Computed properties of Pd6Te3Se (R3)

This crystal was modelled from Pd3Te2 (R32) by replacing 25% of the Te by Se in an ordered pattern.

How was it computed?
The geometry is from r2SCAN (our DFT code, 500 eV cutoff) under symmetry constraints. Values from PBEsol (our DFT code) and the machine-learned potential PET-OMat-S follow a separate relaxation.

Computing times, on virtual CPUs of a shared AMD EPYC server
Method | k-points | One run
r2SCAN (our DFT code) | 6×6×6 | 2.7 min on 1 CPU
PBEsol (our DFT code) | 6×6×6 | 79 s on 1 CPU
TM (VASP) | 6×6×6 | not given
PET-OMat-S | n/a | under 1 s on 1 CPU
One run is the wall time to compute the 10-atom cell from scratch, at fixed geometry with those k-points, plus any analysis of its bands, orbitals and charges, which differs between methods.

The density of states is a broadened average over interpolated bands, and can be 20% or more from the value at the Fermi level itself.

Where are the atoms?
data_Pd6Te3Se
_symmetry_space_group_name_H-M 'R3'
_symmetry_Int_Tables_number 146
_cell_length_a 6.722
_cell_length_b 6.722
_cell_length_c 15.988
_cell_angle_alpha 90
_cell_angle_beta 90
_cell_angle_gamma 120
loop_
_atom_site_label
_atom_site_fract_x
_atom_site_fract_y
_atom_site_fract_z
Pd1 0.0787 0.6564 0.1658
Pd2 0.4234 0.3326 0.3318
Se1 0 0 0.8744
Te1 0 0 0.3696
Te2 0 0 0.6307
Te3 0 0 0.1324

What does the calculation predict?
Formation energy (eV/atom): r2SCAN gives −0.381, PBEsol gives −0.364, PET-OMat-S gives −0.372
Volume per atom (Å³): r2SCAN gives 20.85, PBEsol gives 20.16, PET-OMat-S gives 21.29
Bulk modulus (GPa): PBEsol gives 97, PET-OMat-S gives 82
Density of states within 0.4 eV of E_F (states/eV per atom): r2SCAN gives 0.36, PBEsol gives 0.36
Shear modulus (GPa): PBEsol gives 34, PET-OMat-S gives 26
Debye temperature from elasticity (K): PBEsol gives 237, PET-OMat-S gives 211

It has no band gap in r2SCAN, and the states at the Fermi level are mainly Pd d and Te p.

What is known of its stability?
At 0 K, r2SCAN finds no imaginary vibration at the zone centre.